Monoclinic PbLa2HfO6 from first principles

PbLa2HfO6 was modelled from SrLa2HfO6 (P21/c; itself made from LaLuO3 by substitution) by replacing Sr by Pb.

Structure relaxed by LDA in the program VASP. Also run on that structure: r2SCAN (VASP). Relaxed separately: the machine-learned potential MACE-MPA-0.

Computing times, on virtual CPUs of a shared server
Method | k-points | One run
LDA (VASP) | 4×4×3 | 4.5 min on 12 CPUs
r2SCAN (VASP) | 4×4×3 | 9.7 min on 12 CPUs
MACE-MPA-0 | n/a | 1.1 s on 1 CPU
One run is the wall time to compute the 20-atom cell from scratch, at fixed geometry with those k-points, plus any analysis of its bands, orbitals and charges, which differs between methods.

Spin-orbit coupling is left out of the properties listed below, though the crystal holds Pb.

{"space_group": "P21/c (No. 14)", "abc_angstrom": [5.754, 6.174, 10.077], "angles": [90, 123.58, 90], "sites": [["O", "4e", 0.7577, 0.272, 0.0966], ["O", "4e", 0.1535, 0.3406, 0.456], ["O", "4e", 0.4157, 0.4127, 0.2788], ["Pb", "2c", 0, 0, 0.5], ["La", "4e", 0.221, 0.0524, 0.236], ["Hf", "2b", 0.5, 0, 0]]}

La has 6 O at 2.34 to 2.71 Å; Hf has 6 O at 2.04 to 2.09 Å; Pb has 6 O at 2.42 to 2.54 Å.

Property | Method and value
Band gap (eV) | LDA gives 2.61, r2SCAN gives 3.11
Formation energy (eV/atom) | LDA gives −3.320, MACE-MPA-0 gives −3.135
Volume per atom (Å³) | LDA gives 14.91, MACE-MPA-0 gives 15.98
Bulk modulus (GPa) | MACE-MPA-0 gives 116
Harmonic-mean electron mass (m_e) | LDA gives 0.811, r2SCAN gives 0.833

In LDA the gap is nearly direct; the valence edge is mainly O p and Pb s.

At 0 K, MACE-MPA-0 finds a vibration that is very soft or unstable.